Trigonal Zn3In2Te6 from first principles

This crystal was built from Zn3In2S6 (P3m1) by replacing S by Te.

GPAW relaxed the cell in PBE+D3(BJ), with GPAW's PBE PAW data sets, plane waves to 800 eV, Gaussian smearing of 0.02 eV, D3(BJ) dispersion. That geometry also served for the hybrid PBE0 (VASP). A copy was also relaxed with the machine-learned potential SevenNet-l3i5+D3(BJ).

Computing times, on virtual CPUs of a shared Intel Xeon (Granite Rapids) server
Method | k-points | One run
PBE+D3(BJ) (GPAW) | 7×7×1 | 3.9 min on 2 CPUs
r2SCAN (GPAW) | 7×7×1 | 4.5 min on 2 CPUs
PBE0 (VASP) | 4×4×1 | not given
SevenNet-l3i5+D3(BJ) | n/a | under 1 s on 1 CPU
One run is the wall time to compute the 11-atom cell from scratch, at fixed geometry with those k-points, plus any analysis of its bands, orbitals and charges, which differs between methods.

Spin-orbit coupling is left out of the properties listed below, though the crystal holds Te.

data_Zn3In2Te6
_symmetry_space_group_name_H-M 'P3m1'
_symmetry_Int_Tables_number 156
_cell_length_a 4.308
_cell_length_b 4.308
_cell_length_c 20.904
_cell_angle_alpha 90
_cell_angle_beta 90
_cell_angle_gamma 120
loop_
_atom_site_label
_atom_site_fract_x
_atom_site_fract_y
_atom_site_fract_z
Te1 0.6667 0.3333 0.8389
Te2 0.3333 0.6667 0.667
Te3 0.6667 0.3333 0.1787
Te4 0.3333 0.6667 0.346
Te5 0.3333 0.6667 0.9792
Te6 0.6667 0.3333 0.4997
Zn1 0.3333 0.6667 0.7958
Zn2 0.6667 0.3333 0.6278
Zn3 0.3333 0.6667 0.223
In1 0 0 0.4252
In2 0.6667 0.3333 0.043

Band gap (eV): PBE+D3(BJ) gives 0.00, PBE0 gives 0.84
Formation energy (eV/atom): PBE+D3(BJ) gives −0.270, SevenNet-l3i5+D3(BJ) gives −0.297
Volume per atom (Å³): PBE+D3(BJ) gives 30.54, SevenNet-l3i5+D3(BJ) gives 30.79
Bulk modulus (GPa): SevenNet-l3i5+D3(BJ) gives 39

It has no band gap in PBE+D3(BJ).

At 0 K, SevenNet-l3i5+D3(BJ) finds it unstable, with imaginary vibration in a supercell of 44 atoms (down to 30i cm⁻¹).